Computed properties of TeOBr4 (I4/m)

This crystal was derived from WOBr4 (I4) by replacing W by Te.

The geometry is from r2SCAN+rVV10 (VASP, 520 eV cutoff) under symmetry constraints. Single-point runs followed with the hybrid HSE06 (VASP). Values from rev-vdW-DF2 (VASP) follow a separate relaxation.

Computing times, on virtual CPUs of a shared Intel Xeon server
Method | k-points | One run
r2SCAN+rVV10 (VASP) | 7×7×7 | 3.6 min on 4 CPUs
rev-vdW-DF2 (VASP) | 7×7×7 | 3.6 min on 4 CPUs
r2SCAN (VASP) | 7×7×7 | 7 min on 1 CPU
B3PW91 (VASP) | 4×4×4 | 3.5 min on 12 CPUs
HSE06 (VASP) | 4×4×4 | 4.4 min on 12 CPUs
RPA@r2SCAN (VASP) | n/a | 5.8 h on 16 CPUs
One run is the wall time to compute the 6-atom cell from scratch, at fixed geometry with those k-points, plus any analysis of its bands, orbitals and charges, which differs between methods. Semilocal runs correct the energies, forces and stresses of HSE06 (VASP) for a coarse k-mesh, and a single run's time leaves them out. The RPA's time for a cell covers about twenty starts of its program, on the primitive cell and several k-meshes, which count as one run.

A machine-learned potential finds that this structure, once disturbed, distorts and gains at least 30 meV per atom. Spin-orbit coupling is left out of the properties listed below, though the crystal holds Te. The formation energy's elemental references include the Br2 molecule. The HSE06 k-mesh is coarse, which can put its gap about 0.05 eV off.

{"space_group": "I4/m (No. 87)", "abc_angstrom": [9.106, 9.106, 3.877], "angles": [90, 90, 90], "sites": [["O", "2a", 0, 0, 0], ["Br", "8h", 0.2291, 0.4328, 0], ["Te", "2b", 0, 0, 0.5]]}

Te has 4 Br at 2.54 and 2 O at 1.94 Å.

Property | Method and value
Band gap (eV) | r2SCAN+rVV10 gives 0.39, HSE06 gives 0.98, rev-vdW-DF2 gives 0.00
Formation energy (eV/atom) | r2SCAN+rVV10 gives −0.495, rev-vdW-DF2 gives −0.457
Volume per atom (Å³) | r2SCAN+rVV10 gives 26.79, rev-vdW-DF2 gives 26.80
Harmonic-mean electron mass (m_e) | HSE06 gives 0.565
Harmonic-mean hole mass (m_e) | r2SCAN+rVV10 gives 1.97

In r2SCAN+rVV10 the valence edge is mainly Br p; the conduction edge is mainly Br p. The hybrid B3PW91 in the program VASP disagrees on the band gap, giving 1.31 eV.

The RPA's numerical error is about 5 meV per atom in a crystal with a clear gap and 15 in one without, or at times three times that, so it doesn't resolve smaller differences. In RPA@r2SCAN (VASP), at the r2SCAN+rVV10 geometry, this crystal's formation energy from the elements is −0.344 eV/atom.